Computed properties of Hf4GaPb (I422)

Hf4GaPb was modelled from Hf2Si (I4/mcm) by replacing Si by Pb, then replacing 50% of the Pb by Al in an ordered pattern, then replacing Al by Ga.

Our DFT code relaxed the cell in r2SCAN, with our DFT code's soft PAW datasets, plane waves to 500 eV, Gaussian smearing of 0.1 eV. A copy was also relaxed with the hybrid HSE06 (our DFT code) and PBEsol (our DFT code).

Computing times, on virtual CPUs of a shared AMD EPYC server
Method | k-points | One run
r2SCAN (our DFT code) | 9×9×9 | 1.8 min on 1 CPU
PBEsol (our DFT code) | 9×9×9 | 57 s on 1 CPU
TM (VASP) | 9×9×9 | not given
r2SCAN+SOC (our DFT code) | 9×9×9 | 97 s on 2 CPUs
HSE06 (our DFT code) | 7×7×7 | 67 s on 8 CPUs
One run is the wall time to compute the 6-atom cell from scratch, at fixed geometry with those k-points, plus any analysis of its bands, orbitals and charges, which differs between methods.

HSE06 tends to make a metal's bands too wide and its moments too large, so a GGA is often nearer to measurement. The density of states is a broadened average over interpolated bands, and can be 20% or more from the value at the Fermi level itself.

Formation energy (eV/atom): r2SCAN gives −0.255, HSE06 gives −0.271, PBEsol gives −0.220
Volume per atom (Å³): r2SCAN gives 21.29, HSE06 gives 21.47, PBEsol gives 20.82
Bulk modulus (GPa): HSE06 gives 121, PBEsol gives 122
Density of states at E_F (states/eV per atom): r2SCAN gives 0.55, HSE06 gives 0.40, PBEsol gives 0.60
Shear modulus (GPa): HSE06 gives 75, PBEsol gives 68

It has no band gap in r2SCAN, and the states at the Fermi level are mainly Hf d. It has none in HSE06 either. The machine-learned potential MACE-MPA-0 disagrees on the shear modulus, giving 46 GPa.

At 0 K, r2SCAN finds no imaginary vibration at the zone centre.

The crystal is tetragonal (I422). Its primitive cell in JSON:
{"lattice_angstrom": [[-3.4232, 3.4232, 2.7253], [3.4232, -3.4232, 2.7253], [3.4232, 3.4232, -2.7253]], "species": ["Ga", "Pb", "Hf", "Hf", "Hf", "Hf"], "fractional": [[0.75, 0.75, 0.0], [0.25, 0.25, 0.0], [0.1502, 0.6502, 0.8003], [0.8498, 0.3498, 0.1997], [0.6502, 0.8498, 0.5], [0.3498, 0.1502, 0.5]]}